Crystal record: NaAu7O4 (C2/m)

This crystal was built from InCu7O4 (C2/m; itself made from Cu2O by substitution) by replacing Cu by Au, then replacing In by Na.

How was it computed?
PBE: plane-wave DFT (VASP), gave the structure
PBEsol0: hybrid DFT (our DFT code), at the PBE geometry
SevenNet-l3i5: machine-learned potential, relaxed for itself
r2SCAN: meta-GGA DFT (our DFT code), relaxed for itself

Computing times, on virtual CPUs of a shared Intel Xeon (Granite Rapids) server
Method | k-points | One run
PBE (VASP) | 5×5×3 | not given
r2SCAN (our DFT code) | 5×5×3 | 50 s on 1 CPU
PBEsol0 (our DFT code) | 3×3×2 | 3.2 min on 2 CPUs
SevenNet-l3i5 | n/a | under 1 s on 1 CPU
One run is the wall time to compute the 12-atom cell from scratch, at fixed geometry with those k-points, plus any analysis of its bands, orbitals and charges, which differs between methods.

Where are the atoms?
The crystal is monoclinic (C2/m). Its primitive cell in POSCAR format:
NaAu7O4
1.0
-0.3428 3.3237 3.4518
-0.3428 -3.3237 3.4518
9.627 0 0.4796
O Au Na
4 7 1
Direct
0.2393 0.2393 0.6304
0.7607 0.7607 0.3696
0.2582 0.2582 0.1198
0.7418 0.7418 0.8802
0 0 0.5
0.4821 0.9909 0.7565
0.9909 0.4821 0.7565
0.5 0.5 0
0 0 0
0.5179 0.0091 0.2435
0.0091 0.5179 0.2435
0.5 0.5 0.5

What does the calculation predict?
Band gap (eV): PBE gives 0.57, PBEsol0 gives 2.35, r2SCAN gives 0.92
Formation energy (eV/atom): PBE gives −0.168, SevenNet-l3i5 gives −0.223, r2SCAN gives −0.204
Volume per atom (Å³): PBE gives 18.50, SevenNet-l3i5 gives 17.99, r2SCAN gives 17.86
Bulk modulus (GPa): SevenNet-l3i5 gives 64
Harmonic-mean electron mass (m_e): PBE gives 1.841, r2SCAN gives 1.435
Harmonic-mean hole mass (m_e): PBE gives 0.46, r2SCAN gives 0.44

In PBE the gap is direct; the valence edge is mainly Au d and Au s.

What is known of its stability?
At 0 K, SevenNet-l3i5 finds no imaginary vibration in a supercell of 48 atoms.